Relaxed structures: Ta3Mo2Rh

In Ta3Mo2Rh, a fraction x of the Ta atoms was replaced by Nb. Every composition used one cell of 12 atoms with 6 of these sites, and the atoms and the lattice relaxed.

Ta3Mo2Rh (P4/mmm), relaxed in BEEF-vdW (VASP):
{"group": "P4/mmm", "cell": {"a": 3.238, "c": 9.586}, "sites": [["Mo", "2h", 0.5, 0.5, 0.171], ["Rh", "1d", 0.5, 0.5, 0.5], ["Ta", "1a", 0, 0, 0], ["Ta", "2g", 0, 0, 0.3299]]}

Ta3Mo2Rh (P4/mmm), relaxed in r2SCAN+SOC (our DFT code):
{"group": "P4/mmm", "cell": {"a": 3.215, "c": 9.531}, "sites": [["Mo", "2h", 0.5, 0.5, 0.1713], ["Rh", "1d", 0.5, 0.5, 0.5], ["Ta", "1a", 0, 0, 0], ["Ta", "2g", 0, 0, 0.3307]]}

Ta3Mo2Rh (P4/mmm), relaxed in HSE06 (our DFT code):
{"group": "P4/mmm", "cell": {"a": 3.207, "c": 9.534}, "sites": [["Mo", "2h", 0.5, 0.5, 0.1716], ["Rh", "1d", 0.5, 0.5, 0.5], ["Ta", "1a", 0, 0, 0], ["Ta", "2g", 0, 0, 0.3288]]}

Ta2NbMo2Rh (I4/mmm), relaxed in PBEsol (our DFT code):
{"group": "I4/mmm", "cell": {"a": 4.524, "c": 18.899}, "sites": [["Mo", "8g", 0, 0.5, 0.0855], ["Nb", "4e", 0, 0, 0.1646], ["Rh", "4d", 0, 0.5, 0.25], ["Ta", "2a", 0, 0, 0], ["Ta", "2b", 0, 0, 0.5], ["Ta", "4e", 0, 0, 0.3339]]}

Ta2NbMo2Rh (I4/mmm), relaxed in r2SCAN+SOC (our DFT code):
{"group": "I4/mmm", "cell": {"a": 4.55, "c": 19.056}, "sites": [["Mo", "8g", 0, 0.5, 0.0856], ["Nb", "4e", 0, 0, 0.1644], ["Rh", "4d", 0, 0.5, 0.25], ["Ta", "2a", 0, 0, 0], ["Ta", "2b", 0, 0, 0.5], ["Ta", "4e", 0, 0, 0.3342]]}

TaNb2Mo2Rh (I4mm), relaxed in PBEsol (our DFT code):
{"group": "I4mm", "cell": {"a": 4.523, "c": 18.904}, "sites": [["Mo", "4b", 0, 0.5, 0.0854], ["Mo", "4b", 0, 0.5, 0.4144], ["Nb", "2a", 0, 0, 0.0003], ["Nb", "2a", 0, 0, 0.3352], ["Nb", "2a", 0, 0, 0.6647], ["Nb", "2a", 0, 0, 0.8345], ["Rh", "4b", 0, 0.5, 0.2497], ["Ta", "2a", 0, 0, 0.1664], ["Ta", "2a", 0, 0, 0.4999]]}

TaNb2Mo2Rh (I4mm), relaxed in BEEF-vdW (VASP):
{"group": "I4mm", "cell": {"a": 4.579, "c": 19.166}, "sites": [["Mo", "4b", 0, 0.5, 0.0854], ["Mo", "4b", 0, 0.5, 0.4145], ["Nb", "2a", 0, 0, 0.0003], ["Nb", "2a", 0, 0, 0.3357], ["Nb", "2a", 0, 0, 0.6642], ["Nb", "2a", 0, 0, 0.8349], ["Rh", "4b", 0, 0.5, 0.2497], ["Ta", "2a", 0, 0, 0.1659], ["Ta", "2a", 0, 0, 0.4999]]}

TaNb2Mo2Rh (I4mm), relaxed in r2SCAN+SOC (our DFT code):
{"group": "I4mm", "cell": {"a": 4.552, "c": 19.059}, "sites": [["Mo", "4b", 0, 0.5, 0.0856], ["Mo", "4b", 0, 0.5, 0.4144], ["Nb", "2a", 0, 0, 0.0003], ["Nb", "2a", 0, 0, 0.3354], ["Nb", "2a", 0, 0, 0.6645], ["Nb", "2a", 0, 0, 0.8346], ["Rh", "4b", 0, 0.5, 0.2496], ["Ta", "2a", 0, 0, 0.1662], ["Ta", "2a", 0, 0, 0.5]]}

TaNb2Mo2Rh (I4mm), relaxed in HSE06 (our DFT code):
{"group": "I4mm", "cell": {"a": 4.533, "c": 19.023}, "sites": [["Mo", "4b", 0, 0.5, 0.0856], ["Mo", "4b", 0, 0.5, 0.4141], ["Nb", "2a", 0, 0, 0.0004], ["Nb", "2a", 0, 0, 0.3362], ["Nb", "2a", 0, 0, 0.6638], ["Nb", "2a", 0, 0, 0.8353], ["Rh", "4b", 0, 0.5, 0.2498], ["Ta", "2a", 0, 0, 0.1656], ["Ta", "2a", 0, 0, 0.4999]]}

TaNb5Mo4Rh2 (I4/mmm), relaxed in PBEsol (our DFT code):
{"group": "I4/mmm", "cell": {"a": 4.523, "c": 18.9}, "sites": [["Mo", "8g", 0, 0.5, 0.0855], ["Nb", "2a", 0, 0, 0], ["Nb", "4e", 0, 0, 0.1655], ["Nb", "4e", 0, 0, 0.3349], ["Rh", "4d", 0, 0.5, 0.25], ["Ta", "2b", 0, 0, 0.5]]}

TaNb5Mo4Rh2 (I4/mmm), relaxed in r2SCAN+SOC (our DFT code):
{"group": "I4/mmm", "cell": {"a": 4.554, "c": 19.061}, "sites": [["Mo", "8g", 0, 0.5, 0.0856], ["Nb", "2a", 0, 0, 0], ["Nb", "4e", 0, 0, 0.1653], ["Nb", "4e", 0, 0, 0.3352], ["Rh", "4d", 0, 0.5, 0.25], ["Ta", "2b", 0, 0, 0.5]]}

Nb3Mo2Rh (P4/mmm), relaxed in BEEF-vdW (VASP):
{"group": "P4/mmm", "cell": {"a": 3.237, "c": 9.583}, "sites": [["Mo", "2h", 0.5, 0.5, 0.1708], ["Nb", "1a", 0, 0, 0], ["Nb", "2g", 0, 0, 0.3298], ["Rh", "1d", 0.5, 0.5, 0.5]]}

Nb3Mo2Rh (P4/mmm), relaxed in r2SCAN+SOC (our DFT code):
{"group": "P4/mmm", "cell": {"a": 3.22, "c": 9.534}, "sites": [["Mo", "2h", 0.5, 0.5, 0.1713], ["Nb", "1a", 0, 0, 0], ["Nb", "2g", 0, 0, 0.3303], ["Rh", "1d", 0.5, 0.5, 0.5]]}
